Relaxed structures: Ti2ZnN

In Ti2ZnN, every Ti atom was replaced by V, Zr or Hf. Each began in the structure of Ti2ZnN, and the atoms and the lattice relaxed within its symmetry.

Ti2ZnN (P63/mmc), relaxed in SG4 (VASP):
{"group": "P6_3/mmc", "cell": {"a": 2.985, "c": 13.263}, "sites": [["N", "2a", 0, 0, 0], ["Ti", "4f", "1/3", "2/3", 0.5841], ["Zn", "2c", "1/3", "2/3", 0.25]]}

V2ZnN (P63/mmc), relaxed in AM05 (VASP):
{"group": "P6_3/mmc", "cell": {"a": 2.863, "c": 12.815}, "sites": [["N", "2a", 0, 0, 0], ["V", "4f", "1/3", "2/3", 0.5828], ["Zn", "2c", "1/3", "2/3", 0.25]]}

V2ZnN (P63/mmc), relaxed in SG4 (VASP):
{"group": "P6_3/mmc", "cell": {"a": 2.861, "c": 12.844}, "sites": [["N", "2a", 0, 0, 0], ["V", "4f", "1/3", "2/3", 0.5828], ["Zn", "2c", "1/3", "2/3", 0.25]]}

Zr2ZnN (P63/mmc), relaxed in AM05 (VASP):
{"group": "P6_3/mmc", "cell": {"a": 3.252, "c": 13.922}, "sites": [["N", "2a", 0, 0, 0], ["Zn", "2c", "1/3", "2/3", 0.25], ["Zr", "4f", "1/3", "2/3", 0.5878]]}

Zr2ZnN (P63/mmc), relaxed in SG4 (VASP):
{"group": "P6_3/mmc", "cell": {"a": 3.252, "c": 13.929}, "sites": [["N", "2a", 0, 0, 0], ["Zn", "2c", "1/3", "2/3", 0.25], ["Zr", "4f", "1/3", "2/3", 0.5879]]}

Hf2ZnN (P63/mmc), relaxed in r2SCAN (our DFT code):
{"group": "P6_3/mmc", "cell": {"a": 3.221, "c": 13.829}, "sites": [["Hf", "4f", "1/3", "2/3", 0.5894], ["N", "2a", 0, 0, 0], ["Zn", "2c", "1/3", "2/3", 0.25]]}

Hf2ZnN (P63/mmc), relaxed in PBEsol (our DFT code):
{"group": "P6_3/mmc", "cell": {"a": 3.202, "c": 13.752}, "sites": [["Hf", "4f", "1/3", "2/3", 0.5892], ["N", "2a", 0, 0, 0], ["Zn", "2c", "1/3", "2/3", 0.25]]}

Hf2ZnN (P63/mmc), relaxed in AM05 (VASP):
{"group": "P6_3/mmc", "cell": {"a": 3.192, "c": 13.767}, "sites": [["Hf", "4f", "1/3", "2/3", 0.5886], ["N", "2a", 0, 0, 0], ["Zn", "2c", "1/3", "2/3", 0.25]]}

Hf2ZnN (P63/mmc), relaxed in SG4 (VASP):
{"group": "P6_3/mmc", "cell": {"a": 3.196, "c": 13.782}, "sites": [["Hf", "4f", "1/3", "2/3", 0.5887], ["N", "2a", 0, 0, 0], ["Zn", "2c", "1/3", "2/3", 0.25]]}

V2ZnN (P63/mmc), held on the lattice of Ti2ZnN, relaxed in r2SCAN (our DFT code):
{"group": "P6_3/mmc", "cell": {"a": 3.004, "c": 13.315}, "sites": [["N", "2a", 0, 0, 0], ["V", "4f", "1/3", "2/3", 0.578], ["Zn", "2c", "1/3", "2/3", 0.25]]}

V2ZnN (P63/mmc), held on the lattice of Ti2ZnN, relaxed in PBEsol (our DFT code):
{"group": "P6_3/mmc", "cell": {"a": 2.986, "c": 13.219}, "sites": [["N", "2a", 0, 0, 0], ["V", "4f", "1/3", "2/3", 0.5779], ["Zn", "2c", "1/3", "2/3", 0.25]]}

V2ZnN (P63/mmc), held on the lattice of Ti2ZnN, relaxed in AM05 (VASP):
{"group": "P6_3/mmc", "cell": {"a": 2.986, "c": 13.252}, "sites": [["N", "2a", 0, 0, 0], ["V", "4f", "1/3", "2/3", 0.5779], ["Zn", "2c", "1/3", "2/3", 0.25]]}

V2ZnN (P63/mmc), held on the lattice of Ti2ZnN, relaxed in SG4 (VASP):
{"group": "P6_3/mmc", "cell": {"a": 2.985, "c": 13.261}, "sites": [["N", "2a", 0, 0, 0], ["V", "4f", "1/3", "2/3", 0.578], ["Zn", "2c", "1/3", "2/3", 0.25]]}
